Relaxed structures: SnGeSeTe

Shear strain was applied to SnGeSeTe between [100] and [010]. The strain is the decrease of the right angle between them, in hundredths of a radian. Indices refer to the conventional cell of the ordered crystal (Pm). Only the atoms relaxed in the strained cells.

SnGeSeTe (Pm), relaxed in rev-vdW-DF2 (Quantum ESPRESSO):
{"group": "Pm", "cell": {"a": 4.609, "b": 4.169, "c": 11.588, "beta": 90.65}, "sites": [["Ge", "1a", 0.6391, 0, 0.6098], ["Ge", "1a", 0.912, 0, 0.1391], ["Se", "1a", 0.9797, 0, 0.3577], ["Se", "1b", 0.9933, 0.5, 0.6359], ["Sn", "1b", 0.0715, 0.5, 0.8798], ["Sn", "1b", 0.3799, 0.5, 0.3965], ["Te", "1a", 0.5219, 0, 0.8425], ["Te", "1b", 0.5026, 0.5, 0.1387]]}

SnGeSeTe (Pm), relaxed in LDA (GPAW):
{"group": "Pm", "cell": {"a": 4.447, "b": 4.076, "c": 11.218, "beta": 90.42}, "sites": [["Ge", "1a", 0.6396, 0, 0.6034], ["Ge", "1a", 0.9205, 0, 0.1353], ["Se", "1a", 0.9806, 0, 0.3586], ["Se", "1b", 0.9968, 0.5, 0.6361], ["Sn", "1b", 0.0569, 0.5, 0.8872], ["Sn", "1b", 0.3872, 0.5, 0.4022], ["Te", "1a", 0.5159, 0, 0.8399], ["Te", "1b", 0.5024, 0.5, 0.1373]]}

SnGeSeTe (Pm), +1.8% shear strain between [100] and [010], relaxed in r2SCAN+rVV10 (VASP):
8
Lattice="4.7256 0.0408 -0.0123 -0.0386 -4.1055 0.0001 0.1699 0.0012 -11.4893" pbc="T T T"
Ge 4.374 -4.067 -9.903
Te 2.539 -2.002 -9.846
Se 4.747 -4.041 -7.403
Sn 1.844 -2.041 -6.911
Ge 3.103 0.021 -4.513
Se 4.684 -2.04 -4.188
Te 2.466 0 -1.847
Sn 0.396 -2.043 -1.407

SnGeSeTe (Pm), +1.8% shear strain between [100] and [010], relaxed in rev-vdW-DF2 (Quantum ESPRESSO):
8
Lattice="4.6096 0.0414 0.0001 -0.0376 -4.1684 0 0.1352 0.0012 -11.5882" pbc="T T T"
Ge 4.282 -4.127 -9.976
Te 2.415 -2.028 -9.981
Se 4.566 -4.101 -7.444
Sn 1.815 -2.073 -6.995
Ge 2.999 0.022 -4.521
Se 4.608 -2.074 -4.218
Te 2.426 -0.001 -1.826
Sn 0.328 -2.079 -1.393

SnGeSeTe (Pm), +1.8% shear strain between [100] and [010], relaxed in LDA (GPAW):
8
Lattice="4.4475 0.0405 0.0095 -0.0363 -4.0753 -0.0001 0.1074 0.0012 -11.2182" pbc="T T T"
Ge 4.151 -4.035 -9.69
Te 2.31 -1.982 -9.673
Se 4.394 -4.009 -7.187
Sn 1.767 -2.027 -6.702
Ge 2.887 0.021 -4.444
Se 4.453 -2.029 -4.072
Te 2.311 0.001 -1.794
Sn 0.249 -2.034 -1.263

SnGeSeTe (Pm), +3.6% shear strain between [100] and [010], relaxed in r2SCAN+rVV10 (VASP):
8
Lattice="4.7256 0.0815 -0.0123 -0.0771 -4.1055 0.0002 0.1699 0.0024 -11.4893" pbc="T T T"
Ge 4.413 0.076 -9.905
Te 2.522 -1.951 -9.846
Se 4.709 -3.977 -7.405
Sn 1.825 -2.03 -6.91
Ge 3.103 0.04 -4.514
Se 4.664 -2.028 -4.186
Te 2.464 0.001 -1.851
Sn 0.377 -2.032 -1.403

SnGeSeTe (Pm), +3.6% shear strain between [100] and [010], relaxed in rev-vdW-DF2 (Quantum ESPRESSO):
8
Lattice="4.6096 0.0828 0.0001 -0.0752 -4.1684 0 0.1352 0.0024 -11.5882" pbc="T T T"
Ge 4.245 -4.086 -9.978
Te 2.397 -1.974 -9.98
Se 4.529 -4.034 -7.445
Sn 1.795 -2.062 -6.993
Ge 3 0.044 -4.524
Se 4.588 -2.064 -4.215
Te 2.423 -0.001 -1.831
Sn 0.311 -2.073 -1.387

SnGeSeTe (Pm), +3.6% shear strain between [100] and [010], relaxed in LDA (GPAW):
8
Lattice="4.4475 0.0809 0.0095 -0.0726 -4.0753 -0.0002 0.1074 0.0024 -11.2182" pbc="T T T"
Ge 4.114 -3.993 -9.694
Te 2.293 -1.925 -9.671
Se 4.357 -3.942 -7.19
Sn 1.747 -2.015 -6.7
Ge 2.889 0.039 -4.448
Se 4.434 -2.02 -4.069
Te 2.309 0 -1.799
Sn 0.235 -2.031 -1.256

SnGeSeTe (Pm), +5.4% shear strain between [100] and [010], relaxed in r2SCAN+rVV10 (VASP):
8
Lattice="4.7256 0.1223 -0.0123 -0.1157 -4.1055 0.0003 0.1699 0.0036 -11.4893" pbc="T T T"
Ge 4.298 -3.987 -9.906
Te 2.503 -1.897 -9.845
Se 4.67 -3.91 -7.407
Sn 1.804 -2.016 -6.909
Ge 3.104 0.057 -4.517
Se 4.644 -2.019 -4.181
Te 2.46 -0.001 -1.856
Sn 0.362 -2.022 -1.395

SnGeSeTe (Pm), +5.4% shear strain between [100] and [010], relaxed in rev-vdW-DF2 (Quantum ESPRESSO):
8
Lattice="4.6096 0.1241 0.0001 -0.1128 -4.1684 0 0.1352 0.0036 -11.5882" pbc="T T T"
Ge 4.209 -4.042 -9.979
Te 2.383 -1.914 -9.978
Se 4.494 -3.963 -7.448
Sn 1.776 -2.047 -6.988
Ge 3 0.063 -4.531
Se 4.567 -2.057 -4.209
Te 2.416 -0.007 -1.842
Sn 0.294 -2.072 -1.377

SnGeSeTe (Pm), +5.4% shear strain between [100] and [010], relaxed in LDA (GPAW):
8
Lattice="4.4475 0.1214 0.0095 -0.1089 -4.0753 -0.0002 0.1074 0.0036 -11.2182" pbc="T T T"
Ge 4.078 -3.949 -9.698
Te 2.278 -1.868 -9.669
Se 4.322 -3.874 -7.194
Sn 1.726 -2.003 -6.696
Ge 2.89 0.056 -4.454
Se 4.413 -2.013 -4.063
Te 2.304 -0.001 -1.809
Sn 0.222 -2.027 -1.244
